Relaxed structures: RbNaCdTe2

In RbNaCdTe2, a fraction x of the Te atoms was replaced by Se. Every composition used one cell of 10 atoms with 4 of these sites, and the atoms and the lattice relaxed.

RbNaCdTe2 (Cccm), relaxed in r2SCAN (GPAW):
{"group": "Cccm", "cell": {"a": 6.853, "b": 15.498, "c": 6.827}, "sites": [["Cd", "4b", 0, 0.5, 0.25], ["Na", "4a", 0, 0, 0.25], ["Rb", "4e", 0.25, 0.25, 0], ["Te", "8l", 0.2248, 0.3873, 0.5]]}

RbNaCdTe2 (Cccm), relaxed in vdW-DF-cx (SIESTA):
{"group": "Cccm", "cell": {"a": 6.814, "b": 15.311, "c": 6.787}, "sites": [["Cd", "4b", 0, 0.5, 0.25], ["Na", "4a", 0, 0, 0.25], ["Rb", "4e", 0.25, 0.25, 0], ["Te", "8l", 0.2262, 0.3829, 0.5]]}

Rb2Na2Cd2Te3Se (Pm), unstable to distortion according to a learned potential, relaxed in vdW-DF-cx (SIESTA):
{"group": "Pm", "cell": {"a": 6.737, "b": 6.724, "c": 8.213, "beta": 113.04}, "sites": [["Cd", "2c", 0.0002, 0.246, 0.5001], ["Na", "2c", 0.4986, 0.2446, 0.5102], ["Rb", "1a", 0.0181, 0, 0.9985], ["Rb", "1b", 0.5034, 0.5, 0.9999], ["Se", "1a", 0.3193, 0, 0.713], ["Te", "1a", 0.6525, 0, 0.2608], ["Te", "1b", 0.1181, 0.5, 0.268], ["Te", "1b", 0.8911, 0.5, 0.7392]]}

RbNaCdTeSe (Ama2), relaxed in vdW-DF-cx (SIESTA):
{"group": "Ama2", "cell": {"a": 6.643, "b": 14.829, "c": 6.674}, "sites": [["Cd", "4a", 0, 0, 0.0019], ["Na", "4a", 0, 0, 0.4896], ["Rb", "4b", 0.25, 0.2492, 0.7653], ["Se", "4b", 0.25, 0.1066, 0.2221], ["Te", "4b", 0.25, 0.3772, 0.2712]]}

Rb2Na2Cd2TeSe3 (Pm), relaxed in r2SCAN (GPAW):
{"group": "Pm", "cell": {"a": 6.594, "b": 6.56, "c": 8.073, "beta": 113.93}, "sites": [["Cd", "2c", 0.5006, 0.2528, 0.5026], ["Na", "2c", 0.0101, 0.2547, 0.5096], ["Rb", "1a", 0.9845, 0, 0.9934], ["Rb", "1b", 0.4922, 0.5, 0.9938], ["Se", "1a", 0.3855, 0, 0.7143], ["Se", "1b", 0.1701, 0.5, 0.2926], ["Se", "1b", 0.8326, 0.5, 0.7192], ["Te", "1a", 0.6138, 0, 0.2623]]}

Rb2Na2Cd2TeSe3 (Pm), relaxed in vdW-DF-cx (SIESTA):
{"group": "Pm", "cell": {"a": 6.58, "b": 6.547, "c": 8.003, "beta": 114.11}, "sites": [["Cd", "2c", 0.5004, 0.2527, 0.5031], ["Na", "2c", 0.009, 0.2548, 0.5089], ["Rb", "1a", 0.9866, 0, 0.992], ["Rb", "1b", 0.4941, 0.5, 0.9938], ["Se", "1a", 0.3877, 0, 0.7228], ["Se", "1b", 0.1649, 0.5, 0.2836], ["Se", "1b", 0.8373, 0.5, 0.7277], ["Te", "1a", 0.6106, 0, 0.2561]]}

RbNaCdSe2 (Cccm), relaxed in r2SCAN (GPAW):
{"group": "Cccm", "cell": {"a": 6.498, "b": 14.449, "c": 6.456}, "sites": [["Cd", "4b", 0, 0.5, 0.25], ["Na", "4a", 0, 0, 0.25], ["Rb", "4e", 0.25, 0.25, 0], ["Se", "8l", 0.2267, 0.3902, 0.5]]}

RbNaCdSe2 (Cccm), relaxed in vdW-DF-cx (SIESTA):
{"group": "Cccm", "cell": {"a": 6.494, "b": 14.323, "c": 6.455}, "sites": [["Cd", "4a", 0, 0, 0.25], ["Na", "4b", 0, 0.5, 0.25], ["Rb", "4e", 0.25, 0.25, 0], ["Se", "8l", 0.2273, 0.1136, 0.5]]}
